Relaxed structures: Gd4PdGa12

In Gd4PdGa12, one Ga atom in 24 (9-fold site) was replaced by Si or Sn. All runs used one cell of 34 atoms, in which the atoms and the lattice relaxed.

Gd4PdGa12 (Im-3m), spin-polarized, relaxed in PBEsol:
{"group": "Im-3m", "cell": {"a": 8.538}, "sites": [["Ga", "12d", 0, 0.25, 0.5], ["Ga", "12e", 0, 0, 0.2966], ["Gd", "8c", 0.25, 0.25, 0.25], ["Pd", "2a", 0, 0, 0]]}

Si substituting for Ga (9-fold site) in Gd4PdGa12 (Im-3m), 1 in 24, spin-polarized, relaxed in PBEsol:
{"group": "P4mm", "cell": {"a": 8.536, "c": 8.521}, "sites": [["Ga", "1a", 0, 0, 0.2884], ["Ga", "1b", 0.5, 0.5, 0.2012], ["Ga", "1b", 0.5, 0.5, 0.7943], ["Ga", "2c", 0, 0.5, 0.2526], ["Ga", "2c", 0, 0.5, 0.7519], ["Ga", "4e", 0, 0.2479, 0.4983], ["Ga", "4e", 0, 0.2985, 0.0034], ["Ga", "4f", 0.2034, 0.5, 0.503], ["Ga", "4f", 0.2509, 0.5, 0.9991], ["Gd", "4d", 0.246, 0.246, 0.7514], ["Gd", "4d", 0.2517, 0.2517, 0.2517], ["Pd", "1a", 0, 0, 0.9839], ["Pd", "1b", 0.5, 0.5, 0.4976], ["Si", "1a", 0, 0, 0.698]]}

Sn substituting for Ga (9-fold site) in Gd4PdGa12 (Im-3m), 1 in 24, spin-polarized, relaxed in PBEsol:
{"group": "P4mm", "cell": {"a": 8.583, "c": 8.575}, "sites": [["Ga", "1a", 0, 0, 0.3104], ["Ga", "1b", 0.5, 0.5, 0.2056], ["Ga", "1b", 0.5, 0.5, 0.8012], ["Ga", "2c", 0, 0.5, 0.2466], ["Ga", "2c", 0, 0.5, 0.7497], ["Ga", "4e", 0, 0.2615, 0.4952], ["Ga", "4e", 0, 0.2968, 0.9988], ["Ga", "4f", 0.2054, 0.5, 0.4979], ["Ga", "4f", 0.2498, 0.5, 0.0013], ["Gd", "4d", 0.2487, 0.2487, 0.2483], ["Gd", "4d", 0.2545, 0.2545, 0.7486], ["Pd", "1a", 0, 0, 0.0189], ["Pd", "1b", 0.5, 0.5, 0.5037], ["Sn", "1a", 0, 0, 0.7077]]}
